Relaxed structures: Hg4SiGe3Te4

Biaxial strain was applied to Hg4SiGe3Te4 in the (0001) plane. Positive strain is tensile. The atoms and the rest of the lattice relaxed, so that the only stress is the imposed one.

Hg4SiGe3Te4 (P3m1), relaxed in r2SCAN (our DFT code):
{"group": "P3m1", "cell": {"a": 8.381, "c": 5.596}, "sites": [["Ge", "3d", 0.1632, 0.3265, 0.6846], ["Hg", "1b", "1/3", "2/3", 0.0035], ["Hg", "3d", 0.345, 0.1725, 0.9903], ["Si", "1c", "2/3", "1/3", 0.677], ["Te", "1a", 0, 0, 0.4231], ["Te", "3d", 0.5051, 0.0102, 0.429]]}

Hg4SiGe3Te4 (P3m1), relaxed in PBEsol (our DFT code):
{"group": "P3m1", "cell": {"a": 8.114, "c": 5.336}, "sites": [["Ge", "3d", 0.341, 0.1705, 0.6979], ["Hg", "1a", 0, 0, 0.011], ["Hg", "3d", 0.0139, 0.507, 0.0023], ["Si", "1b", "1/3", "2/3", 0.6871], ["Te", "1c", "2/3", "1/3", 0.3956], ["Te", "3d", 0.1701, 0.3403, 0.407]]}

Hg4SiGe3Te4 (P3m1), relaxed in r2SCAN+SOC (our DFT code):
{"group": "P3m1", "cell": {"a": 8.339, "c": 5.493}, "sites": [["Ge", "3d", 0.1627, 0.3254, 0.6905], ["Hg", "1b", "1/3", "2/3", 0.0039], ["Hg", "3d", 0.3473, 0.1736, 0.9921], ["Si", "1c", "2/3", "1/3", 0.6794], ["Te", "1a", 0, 0, 0.4172], ["Te", "3d", 0.5049, 0.0097, 0.4223]]}

Hg4SiGe3Te4 (P3m1), relaxed in HSE06 (our DFT code):
{"group": "P3m1", "cell": {"a": 8.371, "c": 5.709}, "sites": [["Ge", "3d", 0.3402, 0.1701, 0.6795], ["Hg", "1a", 0, 0, 0.0069], ["Hg", "3d", 0.0112, 0.5056, 0.9913], ["Si", "1b", "1/3", "2/3", 0.6729], ["Te", "1c", "2/3", "1/3", 0.4267], ["Te", "3d", 0.1728, 0.3455, 0.4322]]}

Hg4SiGe3Te4 (P3m1), relaxed in LDA (CP2K):
{"group": "P3m1", "cell": {"a": 8.101, "c": 5.225}, "sites": [["Ge", "3d", 0.3402, 0.1701, 0.7008], ["Hg", "1a", 0, 0, 0.0109], ["Hg", "3d", 0.0122, 0.5061, 0.0024], ["Si", "1b", "1/3", "2/3", 0.6928], ["Te", "1c", "2/3", "1/3", 0.3914], ["Te", "3d", 0.1698, 0.3395, 0.4035]]}

Hg4SiGe3Te4 (P3m1), -0.75% biaxial strain in the (0001) plane, relaxed in r2SCAN (our DFT code):
{"group": "P3m1", "cell": {"a": 8.317, "c": 5.656}, "sites": [["Ge", "3d", 0.3396, 0.1698, 0.6846], ["Hg", "1a", 0, 0, 0.0055], ["Hg", "3d", 0.0115, 0.5058, 0.9908], ["Si", "1b", "1/3", "2/3", 0.6762], ["Te", "1c", "2/3", "1/3", 0.424], ["Te", "3d", 0.1718, 0.3436, 0.4278]]}

Hg4SiGe3Te4 (P3m1), -0.75% biaxial strain in the (0001) plane, relaxed in PBEsol (our DFT code):
{"group": "P3m1", "cell": {"a": 8.053, "c": 5.386}, "sites": [["Ge", "3d", 0.1629, 0.3259, 0.6975], ["Hg", "1b", "1/3", "2/3", 0.0109], ["Hg", "3d", 0.3474, 0.1737, 0.003], ["Si", "1c", "2/3", "1/3", 0.6866], ["Te", "1a", 0, 0, 0.3948], ["Te", "3d", 0.5032, 0.0065, 0.4071]]}

Hg4SiGe3Te4 (P3m1), -0.75% biaxial strain in the (0001) plane, relaxed in r2SCAN+SOC (our DFT code):
{"group": "P3m1", "cell": {"a": 8.277, "c": 5.535}, "sites": [["Ge", "3d", 0.3406, 0.1703, 0.6908], ["Hg", "1a", 0, 0, 0.0056], ["Hg", "3d", 0.0139, 0.5069, 0.993], ["Si", "1b", "1/3", "2/3", 0.6794], ["Te", "1c", "2/3", "1/3", 0.4165], ["Te", "3d", 0.1712, 0.3425, 0.4207]]}

Hg4SiGe3Te4 (P3m1), -0.75% biaxial strain in the (0001) plane, relaxed in HSE06 (our DFT code):
{"group": "P3m1", "cell": {"a": 8.307, "c": 5.786}, "sites": [["Ge", "3d", 0.1638, 0.3276, 0.679], ["Hg", "1b", "1/3", "2/3", 0.0094], ["Hg", "3d", 0.344, 0.172, 0.9912], ["Si", "1c", "2/3", "1/3", 0.6719], ["Te", "1a", 0, 0, 0.4293], ["Te", "3d", 0.5062, 0.0124, 0.4313]]}

Hg4SiGe3Te4 (P3m1), -0.75% biaxial strain in the (0001) plane, relaxed in LDA (CP2K):
{"group": "P3m1", "cell": {"a": 8.038, "c": 5.273}, "sites": [["Ge", "3d", 0.1633, 0.3266, 0.7002], ["Hg", "1b", "1/3", "2/3", 0.0112], ["Hg", "3d", 0.3457, 0.1729, 0.0028], ["Si", "1c", "2/3", "1/3", 0.6927], ["Te", "1a", 0, 0, 0.3906], ["Te", "3d", 0.5029, 0.0059, 0.4039]]}

Hg4SiGe3Te4 (P3m1), -1.5% biaxial strain in the (0001) plane, relaxed in r2SCAN (our DFT code):
{"group": "P3m1", "cell": {"a": 8.255, "c": 5.709}, "sites": [["Ge", "3d", 0.339, 0.1695, 0.6848], ["Hg", "1a", 0, 0, 0.0074], ["Hg", "3d", 0.0115, 0.5058, 0.9917], ["Si", "1b", "1/3", "2/3", 0.6754], ["Te", "1c", "2/3", "1/3", 0.4242], ["Te", "3d", 0.1717, 0.3434, 0.4262]]}

Hg4SiGe3Te4 (P3m1), -1.5% biaxial strain in the (0001) plane, relaxed in PBEsol (our DFT code):
{"group": "P3m1", "cell": {"a": 7.992, "c": 5.434}, "sites": [["Ge", "3d", 0.3408, 0.1704, 0.6973], ["Hg", "1a", 0, 0, 0.0114], ["Hg", "3d", 0.0147, 0.5074, 0.0029], ["Si", "1b", "1/3", "2/3", 0.6867], ["Te", "1c", "2/3", "1/3", 0.394], ["Te", "3d", 0.1697, 0.3393, 0.4076]]}

Hg4SiGe3Te4 (P3m1), -1.5% biaxial strain in the (0001) plane, relaxed in r2SCAN+SOC (our DFT code):
{"group": "P3m1", "cell": {"a": 8.214, "c": 5.571}, "sites": [["Ge", "3d", 0.3403, 0.1702, 0.6917], ["Hg", "1a", 0, 0, 0.0069], ["Hg", "3d", 0.0144, 0.5072, 0.994], ["Si", "1b", "1/3", "2/3", 0.6784], ["Te", "1c", "2/3", "1/3", 0.416], ["Te", "3d", 0.1709, 0.3419, 0.4189]]}

Hg4SiGe3Te4 (P3m1), -1.5% biaxial strain in the (0001) plane, relaxed in HSE06 (our DFT code):
{"group": "P3m1", "cell": {"a": 8.244, "c": 5.864}, "sites": [["Ge", "3d", 0.3378, 0.1689, 0.6787], ["Hg", "1a", 0, 0, 0.0123], ["Hg", "3d", 0.01, 0.505, 0.9911], ["Si", "1b", "1/3", "2/3", 0.6709], ["Te", "1c", "2/3", "1/3", 0.4323], ["Te", "3d", 0.1731, 0.3461, 0.4301]]}

Hg4SiGe3Te4 (P3m1), -1.5% biaxial strain in the (0001) plane, relaxed in LDA (CP2K):
{"group": "P3m1", "cell": {"a": 7.978, "c": 5.32}, "sites": [["Ge", "3d", 0.3399, 0.17, 0.7], ["Hg", "1a", 0, 0, 0.0113], ["Hg", "3d", 0.0129, 0.5064, 0.003], ["Si", "1b", "1/3", "2/3", 0.6923], ["Te", "1c", "2/3", "1/3", 0.39], ["Te", "3d", 0.1694, 0.3388, 0.4042]]}

Hg4SiGe3Te4 (P3m1), -2.25% biaxial strain in the (0001) plane, relaxed in r2SCAN (our DFT code):
{"group": "P3m1", "cell": {"a": 8.192, "c": 5.774}, "sites": [["Ge", "3d", 0.1642, 0.3283, 0.6846], ["Hg", "1b", "1/3", "2/3", 0.0089], ["Hg", "3d", 0.3449, 0.1725, 0.9923], ["Si", "1c", "2/3", "1/3", 0.6741], ["Te", "1a", 0, 0, 0.4251], ["Te", "3d", 0.5048, 0.0096, 0.4255]]}

Hg4SiGe3Te4 (P3m1), -2.25% biaxial strain in the (0001) plane, relaxed in PBEsol (our DFT code):
{"group": "P3m1", "cell": {"a": 7.931, "c": 5.488}, "sites": [["Ge", "3d", 0.1629, 0.3259, 0.6968], ["Hg", "1b", "1/3", "2/3", 0.0116], ["Hg", "3d", 0.3483, 0.1741, 0.0034], ["Si", "1c", "2/3", "1/3", 0.6861], ["Te", "1a", 0, 0, 0.393], ["Te", "3d", 0.5028, 0.0056, 0.408]]}

Hg4SiGe3Te4 (P3m1), -2.25% biaxial strain in the (0001) plane, relaxed in r2SCAN+SOC (our DFT code):
{"group": "P3m1", "cell": {"a": 8.151, "c": 5.607}, "sites": [["Ge", "3d", 0.3399, 0.1699, 0.6919], ["Hg", "1a", 0, 0, 0.0077], ["Hg", "3d", 0.0144, 0.5072, 0.995], ["Si", "1b", "1/3", "2/3", 0.6785], ["Te", "1c", "2/3", "1/3", 0.4147], ["Te", "3d", 0.1706, 0.3412, 0.4179]]}

Hg4SiGe3Te4 (P3m1), -2.25% biaxial strain in the (0001) plane, relaxed in HSE06 (our DFT code):
{"group": "P3m1", "cell": {"a": 8.182, "c": 5.937}, "sites": [["Ge", "3d", 0.3367, 0.1684, 0.6784], ["Hg", "1a", 0, 0, 0.0148], ["Hg", "3d", 0.0097, 0.5048, 0.9915], ["Si", "1b", "1/3", "2/3", 0.6698], ["Te", "1c", "2/3", "1/3", 0.434], ["Te", "3d", 0.173, 0.3459, 0.429]]}

Hg4SiGe3Te4 (P3m1), -2.25% biaxial strain in the (0001) plane, relaxed in LDA (CP2K):
{"group": "P3m1", "cell": {"a": 7.917, "c": 5.371}, "sites": [["Ge", "3d", 0.34, 0.17, 0.6997], ["Hg", "1a", 0, 0, 0.0115], ["Hg", "3d", 0.0135, 0.5067, 0.0031], ["Si", "1b", "1/3", "2/3", 0.6917], ["Te", "1c", "2/3", "1/3", 0.3892], ["Te", "3d", 0.1692, 0.3384, 0.4047]]}

Hg4SiGe3Te4 (P3m1), -2.25% biaxial strain in the (0001) plane, other dimensions held, relaxed in r2SCAN (our DFT code):
{"group": "P3m1", "cell": {"a": 8.192, "c": 5.594}, "sites": [["Ge", "3d", 0.1635, 0.3271, 0.689], ["Hg", "1b", "1/3", "2/3", 0.0084], ["Hg", "3d", 0.3457, 0.1729, 0.9949], ["Si", "1c", "2/3", "1/3", 0.677], ["Te", "1a", 0, 0, 0.4176], ["Te", "3d", 0.5045, 0.009, 0.4202]]}

Hg4SiGe3Te4 (P3m1), -2.25% biaxial strain in the (0001) plane, other dimensions held, relaxed in PBEsol (our DFT code):
{"group": "P3m1", "cell": {"a": 7.931, "c": 5.337}, "sites": [["Ge", "3d", 0.1628, 0.3257, 0.7007], ["Hg", "1b", "1/3", "2/3", 0.0114], ["Hg", "3d", 0.3477, 0.1739, 0.0041], ["Si", "1c", "2/3", "1/3", 0.6897], ["Te", "1a", 0, 0, 0.3875], ["Te", "3d", 0.5026, 0.0052, 0.404]]}

Hg4SiGe3Te4 (P3m1), -2.25% biaxial strain in the (0001) plane, other dimensions held, relaxed in r2SCAN+SOC (our DFT code):
{"group": "P3m1", "cell": {"a": 8.151, "c": 5.493}, "sites": [["Ge", "3d", 0.3407, 0.1703, 0.6953], ["Hg", "1a", 0, 0, 0.0077], ["Hg", "3d", 0.0144, 0.5072, 0.9968], ["Si", "1b", "1/3", "2/3", 0.6807], ["Te", "1c", "2/3", "1/3", 0.4092], ["Te", "3d", 0.1704, 0.3408, 0.4138]]}

Hg4SiGe3Te4 (P3m1), -2.25% biaxial strain in the (0001) plane, other dimensions held, relaxed in HSE06 (our DFT code):
{"group": "P3m1", "cell": {"a": 8.182, "c": 5.71}, "sites": [["Ge", "3d", 0.3392, 0.1696, 0.6832], ["Hg", "1a", 0, 0, 0.013], ["Hg", "3d", 0.0118, 0.5059, 0.9955], ["Si", "1b", "1/3", "2/3", 0.6727], ["Te", "1c", "2/3", "1/3", 0.423], ["Te", "3d", 0.1724, 0.3448, 0.4235]]}

Hg4SiGe3Te4 (P3m1), -2.25% biaxial strain in the (0001) plane, other dimensions held, relaxed in LDA (CP2K):
{"group": "P3m1", "cell": {"a": 7.917, "c": 5.227}, "sites": [["Ge", "3d", 0.3397, 0.1698, 0.7035], ["Hg", "1a", 0, 0, 0.0109], ["Hg", "3d", 0.0124, 0.5062, 0.0038], ["Si", "1b", "1/3", "2/3", 0.6957], ["Te", "1c", "2/3", "1/3", 0.3846], ["Te", "3d", 0.1691, 0.3382, 0.4007]]}
